Re3CuZn4 (Im-3m)

This crystal was modelled from Mn3CuZn4 (Im-3m; itself made from MnZn by substitution) by replacing Mn by Re.

Method
The geometry is from PBE (VASP, 500 eV cutoff) under symmetry constraints. Values from the machine-learned potential PET-OMat-S follow a separate relaxation.

Computing times, on virtual CPUs of a shared server
Method | k-points | One run
PBE (VASP) | 5×5×5 | not given
MS2 (GPAW) | 5×5×5 | 26 min on 8 CPUs
PET-OMat-S | n/a | under 1 s on 1 CPU
One run is the wall time to compute the 16-atom cell from scratch, at fixed geometry with those k-points, plus any analysis of its bands, orbitals and charges, which differs between methods.

A machine-learned potential finds that this structure, once disturbed, distorts and gains at least 266 meV per atom. The density of states is a broadened average over interpolated bands, and can be 20% or more from the value at the Fermi level itself.

Structure
data_Re3CuZn4
_symmetry_space_group_name_H-M 'Im-3m'
_symmetry_Int_Tables_number 229
_cell_length_a 6.068
_cell_length_b 6.068
_cell_length_c 6.068
_cell_angle_alpha 90
_cell_angle_beta 90
_cell_angle_gamma 90
loop_
_atom_site_label
_atom_site_fract_x
_atom_site_fract_y
_atom_site_fract_z
Re1 0 0 0.5
Cu1 0 0 0
Zn1 0.25 0.25 0.25

Properties
Formation energy (eV/atom): PBE gives 0.462, PET-OMat-S gives 0.449
Volume per atom (Å³): PBE gives 13.96, PET-OMat-S gives 14.01
Density of states within 0.4 eV of E_F (states/eV per atom): PBE gives 0.83

It has no band gap in PBE, and the states at the Fermi level are mainly Re d.

Stability
At 0 K, PET-OMat-S finds it unstable against strain. In PBE it is unstable against its elements.